CSi3O8 (Fmm2)

This crystal was modelled from GeSi3O8 (Fmm2; itself made from SiO2 by substitution) by replacing Ge by C.

GPAW relaxed the cell in PBE, with GPAW's PBE PAW data sets, plane waves to 800 eV, Gaussian smearing of 0.02 eV. That geometry also served for the hybrid HSE06@PBE (GPAW). A copy was also relaxed with the machine-learned potential MACE-MPA-0.

Computing times, on virtual CPUs of a shared server
Method | k-points | One run
PBE (GPAW) | 5×5×5 | 7.7 min on 2 CPUs
HSE06@PBE (GPAW) | 3×3×3 | 3.6 min on 4 CPUs
MACE-MPA-0 | n/a | under 1 s on 1 CPU
One run is the wall time to compute the 12-atom cell from scratch, at fixed geometry with those k-points, plus any analysis of its bands, orbitals and charges, which differs between methods.

A machine-learned potential finds that this structure, once disturbed, distorts and gains at least 53 meV per atom. The formation energy's elemental references include diamond-cubic C.

The crystal is orthorhombic (Fmm2). Its primitive cell in fractional coordinates:
a, b, c = 5.08, 6.524, 6.758 Å; α, β, γ = 81.58°, 112.08°, 112.91°
O 0.0134 0.0267 0.5
O 0.0159 0.4811 0
O 0.4652 0.4811 0
O 0.5134 0.0267 0.5
O 0.7802 0.7747 0.7858
O 0.9945 0.7747 0.2142
O 0.02 0.2242 0.8158
O 0.2042 0.2242 0.1842
Si 0.8332 0.0093 0.657
Si 0.8099 0.6198 0
Si 0.1762 0.0093 0.343
C 0.174 0.3479 0

At 0 K, MACE-MPA-0 finds it unstable, with imaginary vibration at the zone centre (down to 162i cm⁻¹).

Property | Method and value
Band gap (eV) | PBE gives 5.26, HSE06@PBE gives 7.07
Formation energy (eV/atom) | PBE gives −2.135, MACE-MPA-0 gives −2.372
Volume per atom (Å³) | PBE gives 15.93, MACE-MPA-0 gives 15.70

In PBE the gap is nearly direct; the valence edge is mainly O p; the conduction edge is mainly O s and Si s.